Crystal record: Co2OTe (P3m1)

The starting structure is that of ZnO (P6_3mc), with half of the O replaced by Te and Zn replaced by Co in one ordered arrangement.

The geometry is from PBEsol (VASP, 520 eV cutoff) under symmetry constraints. Values from the machine-learned potential PET-OMat-S follow a separate relaxation.

Computing times, on virtual CPUs of a shared server
Method | k-points | One run
PBEsol (VASP) | 14×14×7 | 2.8 min on 2 CPUs
PET-OMat-S | n/a | under 1 s on 1 CPU
One run is the wall time to compute the 4-atom cell from scratch, at fixed geometry with those k-points, plus any analysis of its bands, orbitals and charges, which differs between methods.

A machine-learned potential finds that this structure, once disturbed, distorts and gains at least 14 meV per atom. The density of states is a broadened average over interpolated bands, and can be 20% or more from the value at the Fermi level itself. The Fermi velocity is from interpolated bands, which at times puts it 10 to 20% too low. Bulk Co2OTe was computed with parallel spins. At its relaxed geometry under PBEsol, the lower of two antiparallel starts ends about 25 meV per magnetic atom higher, and no other order was tried.

The crystal is trigonal (P3m1). Its primitive cell in POSCAR format:
Co2OTe
1.0
1.7095 0 2.9609
1.7095 0 -2.9609
0 5.7966 0
O Co Te
1 2 1
Direct
0 0 0.9075
0 0 0.5925
0.6667 0.3333 0.905
0.6667 0.3333 0.3557

Formation energy (eV/atom): PBEsol gives −0.285
Spin moment per atom (μB): PBEsol gives 0.65
Volume per atom (Å³): PBEsol gives 14.67, PET-OMat-S gives 17.33
Bulk modulus (GPa): PET-OMat-S gives 65
Density of states at E_F (states/eV per atom): PBEsol gives 0.71
Mean Fermi velocity (10⁵ m/s): PBEsol gives 1.9

It has no band gap in PBEsol, and the states at the Fermi level are mainly Co d.

At 0 K, PET-OMat-S finds it unstable, with imaginary vibration in a supercell of 16 atoms (down to 64i cm⁻¹).